Relaxed structures: CaRhCoP2

Shear strain was applied to CaRhCoP2 between [110] and [001]. The strain is the decrease of the right angle between them, in hundredths of a radian. Only the atoms relaxed in the strained cells.

CaRhCoP2 (I-4m2), spin-polarized, relaxed in r2SCAN+rVV10:
{"group": "I-4m2", "cell": {"a": 3.949, "c": 9.512}, "sites": [["Ca", "2a", 0, 0, 0], ["Co", "2c", 0, 0.5, 0.25], ["P", "4e", 0, 0, 0.3764], ["Rh", "2d", 0, 0.5, 0.75]]}

CaRhCoP2 (I-4m2), +1.5% shear strain between [110] and [001], spin-polarized, relaxed in r2SCAN:
{"group": "C2", "cell": {"a": 5.605, "b": 5.605, "c": 5.498, "beta": 119.78}, "sites": [["Ca", "2a", 0, 0.9996, 0], ["Co", "2b", 0, 0.7502, 0.5], ["P", "4c", 0.1253, 0.5004, 0.2486], ["Rh", "2b", 0, 0.2494, 0.5]]}

CaRhCoP2 (I-4m2), +1.5% shear strain between [110] and [001], spin-polarized, relaxed in PBEsol:
{"group": "C2", "cell": {"a": 5.504, "b": 5.503, "c": 5.474, "beta": 119.31}, "sites": [["Ca", "2a", 0, 0.9997, 0], ["Co", "2b", 0, 0.75, 0.5], ["P", "4c", 0.1219, 0.5005, 0.2416], ["Rh", "2b", 0, 0.2494, 0.5]]}

CaRhCoP2 (I-4m2), +1.5% shear strain between [110] and [001], spin-polarized, relaxed in r2SCAN+rVV10:
{"group": "C2", "cell": {"a": 5.586, "b": 5.586, "c": 5.479, "beta": 119.78}, "sites": [["Ca", "2a", 0, 0.9996, 0], ["Co", "2b", 0, 0.7502, 0.5], ["P", "4c", 0.1246, 0.5004, 0.2472], ["Rh", "2b", 0, 0.2494, 0.5]]}

CaRhCoP2 (I-4m2), +1.5% shear strain between [110] and [001], spin-polarized, relaxed in HSE06 (doubtful: the cells may differ in a second way, such as a distortion that only some of them made, so their differences needn't come from the stated change):
{"group": "C2", "cell": {"a": 5.641, "b": 5.641, "c": 5.453, "beta": 120.28}, "sites": [["Ca", "2a", 0, 0.9965, 0], ["Co", "2b", 0, 0.7543, 0.5], ["P", "4c", 0.126, 0.4988, 0.2435], ["Rh", "2b", 0, 0.2516, 0.5]]}

CaRhCoP2 (I-4m2), +3% shear strain between [110] and [001], spin-polarized, relaxed in r2SCAN:
{"group": "C2", "cell": {"a": 5.606, "b": 5.605, "c": 5.462, "beta": 119.14}, "sites": [["Ca", "2a", 0, 0.9992, 0], ["Co", "2b", 0, 0.7504, 0.5], ["P", "4c", 0.1264, 0.5008, 0.2486], ["Rh", "2b", 0, 0.2488, 0.5]]}

CaRhCoP2 (I-4m2), +3% shear strain between [110] and [001], spin-polarized, relaxed in PBEsol:
{"group": "C2", "cell": {"a": 5.504, "b": 5.503, "c": 5.439, "beta": 118.66}, "sites": [["Ca", "2a", 0, 0.9993, 0], ["Co", "2b", 0, 0.75, 0.5], ["P", "4c", 0.1229, 0.501, 0.2416], ["Rh", "2b", 0, 0.2488, 0.5]]}

CaRhCoP2 (I-4m2), +3% shear strain between [110] and [001], spin-polarized, relaxed in r2SCAN+rVV10:
{"group": "C2", "cell": {"a": 5.586, "b": 5.586, "c": 5.443, "beta": 119.14}, "sites": [["Ca", "2a", 0, 0.9992, 0], ["Co", "2b", 0, 0.7505, 0.5], ["P", "4c", 0.1256, 0.5008, 0.2472], ["Rh", "2b", 0, 0.2488, 0.5]]}

CaRhCoP2 (I-4m2), +3% shear strain between [110] and [001], spin-polarized, relaxed in HSE06 (doubtful: the cells may differ in a second way, such as a distortion that only some of them made, so their differences needn't come from the stated change):
{"group": "C2", "cell": {"a": 5.642, "b": 5.641, "c": 5.417, "beta": 119.65}, "sites": [["Ca", "2a", 0, 0.9961, 0], ["Co", "2b", 0, 0.7546, 0.5], ["P", "4c", 0.1268, 0.4991, 0.2433], ["Rh", "2b", 0, 0.2511, 0.5]]}

CaRhCoP2 (I-4m2), +4.5% shear strain between [110] and [001], spin-polarized, relaxed in r2SCAN:
{"group": "C2", "cell": {"a": 5.606, "b": 5.605, "c": 5.426, "beta": 118.49}, "sites": [["Ca", "2a", 0, 0.9988, 0], ["Co", "2b", 0, 0.7507, 0.5], ["P", "4c", 0.1274, 0.5012, 0.2486], ["Rh", "2b", 0, 0.2482, 0.5]]}

CaRhCoP2 (I-4m2), +4.5% shear strain between [110] and [001], spin-polarized, relaxed in PBEsol:
{"group": "C2", "cell": {"a": 5.505, "b": 5.503, "c": 5.403, "beta": 118.01}, "sites": [["Ca", "2a", 0, 0.999, 0], ["Co", "2b", 0, 0.75, 0.5], ["P", "4c", 0.1239, 0.5015, 0.2415], ["Rh", "2b", 0, 0.2482, 0.5]]}

CaRhCoP2 (I-4m2), +4.5% shear strain between [110] and [001], spin-polarized, relaxed in r2SCAN+rVV10:
{"group": "C2", "cell": {"a": 5.587, "b": 5.586, "c": 5.407, "beta": 118.49}, "sites": [["Ca", "2a", 0, 0.9988, 0], ["Co", "2b", 0, 0.7507, 0.5], ["P", "4c", 0.1266, 0.5012, 0.2472], ["Rh", "2b", 0, 0.2481, 0.5]]}

CaRhCoP2 (I-4m2), +4.5% shear strain between [110] and [001], spin-polarized, relaxed in HSE06 (doubtful: the cells may differ in a second way, such as a distortion that only some of them made, so their differences needn't come from the stated change):
{"group": "C2", "cell": {"a": 5.643, "b": 5.641, "c": 5.381, "beta": 119.01}, "sites": [["Ca", "2a", 0, 0.9956, 0], ["Co", "2b", 0, 0.7548, 0.5], ["P", "4c", 0.1277, 0.4994, 0.243], ["Rh", "2b", 0, 0.2507, 0.5]]}
